Relaxed structures: Fe3Co2Pt4

Films of Fe3Co2Pt4 were cut with (001) or (100) faces. Each has the bulk's composition, and bare surfaces. Indices refer to the conventional cell of the ordered crystal (C2/m). The in-plane lattice was held at the bulk's, and all atoms relaxed.

Fe3Co2Pt4 (C2/m), spin-polarized, relaxed in PBEsol (VASP):
{"group": "C2/m", "cell": {"a": 8.326, "b": 3.757, "c": 7.89, "beta": 108.33}, "sites": [["Co", "4i", 0.1752, 0.5, 0.2335], ["Fe", "2a", 0, 0, 0], ["Fe", "4i", 0.1663, 0.5, 0.5575], ["Pt", "4i", 0.0079, 0, 0.3341], ["Pt", "4i", 0.1649, 0.5, 0.8894]]}

The (001) surface of Fe3Co2Pt4 (C2/m), 15.0 Å film, spin-polarized, relaxed in PBEsol (VASP):
18
Lattice="3.7567 0 0 -1.8784 4.163 0 0 0 27.1188" pbc="T T F"
Fe 0 4.105 6.687
Pt 0 1.68 7.278
Co 1.878 3.325 8.028
Pt 1.878 0.859 8.995
Fe 0 2.481 9.816
Pt 1.878 4.135 10.643
Co 1.878 1.606 11.574
Pt 0 3.251 12.311
Fe 0 0.805 13.133
Fe 1.878 2.476 13.986
Pt 1.878 0.03 14.807
Co 0 1.675 15.544
Pt 1.878 3.309 16.476
Fe 1.878 0.8 17.303
Pt 0 2.422 18.124
Co 1.878 4.119 19.091
Pt 1.878 1.601 19.841
Fe 0 3.338 20.432

The (100) surface of Fe3Co2Pt4 (C2/m), 7.9 Å film, spin-polarized, relaxed in PBEsol (VASP):
18
Lattice="3.7567 0 0 0 7.8899 0 0 0 19.7216" pbc="T T F"
Fe 0 2.609 6.736
Co 0 5.344 6.701
Pt 0 7.811 6.702
Pt 1.878 3.97 7.734
Fe 1.878 6.558 7.823
Pt 1.878 1.313 7.937
Fe 0 2.654 9.208
Pt 0 5.252 9.213
Co 0 0.086 9.285
Co 1.878 3.876 10.437
Fe 1.878 1.309 10.513
Pt 1.878 6.601 10.508
Pt 0 2.649 11.784
Fe 0 5.295 11.899
Pt 0 7.882 11.987
Fe 1.878 1.353 12.985
Pt 1.878 4.042 13.019
Co 1.878 6.509 13.02
